Relaxed structures: SrAgZn

In SrAgZn, a fraction x of the Ag atoms was replaced by Cu. Every composition used one cell of 18 atoms with 6 of these sites, and the atoms and the lattice relaxed.

SrAgZn (P-62m), relaxed in r2SCAN:
{"group": "P-62m", "cell": {"a": 7.566, "c": 4.48}, "sites": [["Ag", "1a", 0, 0, 0], ["Ag", "2d", "1/3", "2/3", 0.5], ["Sr", "3f", 0, 0.5847, 0], ["Zn", "3g", 0, 0.2206, 0.5]]}

SrAgZn (P-62m), relaxed in PBEsol:
{"group": "P-62m", "cell": {"a": 7.434, "c": 4.453}, "sites": [["Ag", "1a", 0, 0, 0], ["Ag", "2d", "1/3", "2/3", 0.5], ["Sr", "3f", 0, 0.583, 0], ["Zn", "3g", 0, 0.2234, 0.5]]}

SrAgZn (P-62m), relaxed in r2SCAN+D3(BJ):
{"group": "P-62m", "cell": {"a": 7.472, "c": 4.463}, "sites": [["Ag", "1a", 0, 0, 0], ["Ag", "2d", "1/3", "2/3", 0.5], ["Sr", "3f", 0, 0.5834, 0], ["Zn", "3g", 0, 0.2216, 0.5]]}

Sr6CuAg5Zn6 (P-62m), relaxed in PBEsol:
{"group": "P-62m", "cell": {"a": 7.43, "c": 8.775}, "sites": [["Ag", "1b", 0, 0, 0.5], ["Ag", "4h", "1/3", "2/3", 0.2486], ["Cu", "1a", 0, 0, 0], ["Sr", "3f", 0, 0.5931, 0], ["Sr", "3g", 0, 0.5825, 0.5], ["Zn", "6i", 0, 0.2178, 0.241]]}

Sr6CuAg5Zn6 (P-62m), relaxed in r2SCAN+D3(BJ):
{"group": "P-62m", "cell": {"a": 7.479, "c": 8.767}, "sites": [["Ag", "1b", 0, 0, 0.5], ["Ag", "4h", "1/3", "2/3", 0.2488], ["Cu", "1a", 0, 0, 0], ["Sr", "3f", 0, 0.5928, 0], ["Sr", "3g", 0, 0.5836, 0.5], ["Zn", "6i", 0, 0.2155, 0.2405]]}

Sr3Cu2AgZn3 (P-62c), relaxed in PBEsol:
{"group": "P-62c", "cell": {"a": 7.521, "c": 8.164}, "sites": [["Ag", "2c", "1/3", "2/3", 0.25], ["Cu", "2a", 0, 0, 0], ["Cu", "2d", "1/3", "2/3", 0.75], ["Sr", "6g", 0, 0.5907, 0], ["Zn", "6h", 0.0054, 0.2257, 0.75]]}

Sr3Cu2AgZn3 (P-62c), relaxed in r2SCAN+D3(BJ):
{"group": "P-62c", "cell": {"a": 7.585, "c": 8.123}, "sites": [["Ag", "2c", "1/3", "2/3", 0.25], ["Cu", "2a", 0, 0, 0], ["Cu", "2d", "1/3", "2/3", 0.75], ["Sr", "6g", 0, 0.5902, 0], ["Zn", "6h", 0.006, 0.2234, 0.75]]}

Sr6Cu5AgZn6 (P-6), unstable to distortion according to a learned potential, relaxed in PBEsol:
{"group": "P-6", "cell": {"a": 7.464, "c": 8.122}, "sites": [["Ag", "1b", 0, 0, 0.5], ["Cu", "1a", 0, 0, 0], ["Cu", "1c", "1/3", "2/3", 0], ["Cu", "1d", "1/3", "2/3", 0.5], ["Cu", "2i", "2/3", "1/3", 0.2493], ["Sr", "6l", 0.0808, 0.7432, 0.2456], ["Zn", "3j", 0.44, 0.1085, 0], ["Zn", "3k", 0.4456, 0.1078, 0.5]]}

Sr6Cu5AgZn6 (P-6), unstable to distortion according to a learned potential, relaxed in r2SCAN+D3(BJ):
{"group": "P-6", "cell": {"a": 7.525, "c": 8.088}, "sites": [["Ag", "1b", 0, 0, 0.5], ["Cu", "1a", 0, 0, 0], ["Cu", "1c", "1/3", "2/3", 0], ["Cu", "1d", "1/3", "2/3", 0.5], ["Cu", "2i", "2/3", "1/3", 0.2493], ["Sr", "6l", 0.0815, 0.7438, 0.2455], ["Zn", "3j", 0.4426, 0.1111, 0], ["Zn", "3k", 0.4487, 0.1101, 0.5]]}

SrCuZn (P-62m), relaxed in r2SCAN:
{"group": "P-62m", "cell": {"a": 7.56, "c": 4.048}, "sites": [["Cu", "1a", 0, 0, 0], ["Cu", "2d", "1/3", "2/3", 0.5], ["Sr", "3f", 0, 0.4146, 0], ["Zn", "3g", 0, 0.7783, 0.5]]}

SrCuZn (P-62m), relaxed in PBEsol:
{"group": "P-62m", "cell": {"a": 7.409, "c": 4.043}, "sites": [["Cu", "1a", 0, 0, 0], ["Cu", "2d", "1/3", "2/3", 0.5], ["Sr", "3f", 0, 0.5859, 0], ["Zn", "3g", 0, 0.2262, 0.5]]}

SrCuZn (P-62m), relaxed in r2SCAN+D3(BJ):
{"group": "P-62m", "cell": {"a": 7.467, "c": 4.026}, "sites": [["Cu", "1a", 0, 0, 0], ["Cu", "2d", "1/3", "2/3", 0.5], ["Sr", "3f", 0, 0.5853, 0], ["Zn", "3g", 0, 0.2237, 0.5]]}
